Relaxed structures: ScInN2

Biaxial strain was applied to ScInN2 in the (0001) plane. Positive strain is tensile. Indices refer to the conventional cell of the ordered crystal (R-3m). On the cubic axes of the simpler crystal in which Sc and In aren't told apart, (0001) is of the type {111}. The atoms and the rest of the lattice relaxed, so that the only stress is the imposed one.

ScInN2 (R-3m), -1.2% biaxial strain in the (0001) plane, relaxed in PBEsol (Quantum ESPRESSO):
{"group": "R-3m", "cell": {"a": 3.207, "c": 15.646}, "sites": [["In", "3a", 0, 0, 0], ["N", "6c", 0, 0, 0.2458], ["Sc", "3b", 0, 0, 0.5]]}

ScInN2 (R-3m), -2.4% biaxial strain in the (0001) plane, relaxed in PBEsol (Quantum ESPRESSO):
{"group": "R-3m", "cell": {"a": 3.168, "c": 15.754}, "sites": [["In", "3a", 0, 0, 0], ["N", "6c", 0, 0, 0.2458], ["Sc", "3b", 0, 0, 0.5]]}

ScInN2 (R-3m), -3.6% biaxial strain in the (0001) plane, relaxed in PBEsol (Quantum ESPRESSO):
{"group": "R-3m", "cell": {"a": 3.129, "c": 15.864}, "sites": [["In", "3a", 0, 0, 0], ["N", "6c", 0, 0, 0.2459], ["Sc", "3b", 0, 0, 0.5]]}

ScInN2 (R-3m), -3.6% biaxial strain in the (0001) plane, other dimensions held, relaxed in PBEsol (Quantum ESPRESSO):
{"group": "R-3m", "cell": {"a": 3.129, "c": 15.539}, "sites": [["In", "3a", 0, 0, 0], ["N", "6c", 0, 0, 0.2458], ["Sc", "3b", 0, 0, 0.5]]}
